ScZr3Ga2 (P-4m2)

This crystal was built from ScZr3Sn2 (P-4m2) by replacing Sn by Ga.

Structure relaxed by r2SCAN in our DFT code. Relaxed separately: PBEsol (our DFT code).

Computing times, on virtual CPUs of a shared AMD EPYC server
Method | k-points | One run
r2SCAN (our DFT code) | 9×9×5 | 51 s on 1 CPU
PBEsol (our DFT code) | 9×9×5 | 36 s on 1 CPU
revTPSS (VASP) | 9×9×5 | not given
MS0 (VASP) | 9×9×5 | not given
HSE06 (our DFT code) | 7×7×4 | 1.9 min on 2 CPUs
HSE03 (our DFT code) | 7×7×4 | 2 min on 2 CPUs
One run is the wall time to compute the 6-atom cell from scratch, at fixed geometry with those k-points, plus any analysis of its bands, orbitals and charges, which differs between methods.

The plasma energy is the unscreened one, from the bands' slopes on the Fermi surface, which was sampled on a fine grid of its own, and not on the k-mesh. It is not the plasmon's energy, which is shifted by transitions between bands. Among metals that have been measured, Drude fits to optical data mostly come within 10% of such values for simple and noble metals. They are up to about 40% lower for transition metals and their compounds, and lower still for strongly correlated ones. The mean over directions is a root mean square. The resistivity is only the part that phonons cause in a perfect, ordered crystal, by the Boltzmann equation with harmonic phonons and no thermal expansion. In tests, half of 74 compounds measured 1.1 to 2 times r2SCAN's value, or 1.2 to 2.1 times PBEsol's, in part from their defects. A quarter measured more, carbides often several times as much, and a few about a third less than was computed. The mean over directions is the inverse of the mean conductivity, and is near a polycrystal's value.

{"space_group": "P-4m2 (No. 115)", "abc_angstrom": [4.036, 4.036, 7.589], "angles": [90, 90, 90], "sites": [["Sc", "1a", 0, 0, 0], ["Zr", "1b", 0.5, 0.5, 0], ["Zr", "2g", 0, 0.5, 0.3534], ["Ga", "2g", 0.5, 0, 0.2758]]}

Method | Formation energy (eV/atom) | Volume per atom (Å³) | Resistivity from phonons at 300 K (mean over directions), in μΩ cm | Drude plasma energy (mean over directions), in eV
r2SCAN | −0.458 | 20.60 | 56.4 | 3.19
PBEsol | −0.418 | 19.95 | 60.9 | 3.27

It has no band gap in r2SCAN, and the states at the Fermi level are mainly Zr d. It has none in HSE06 or HSE03 either.

At 0 K, r2SCAN finds no imaginary vibration in a supercell of 108 atoms.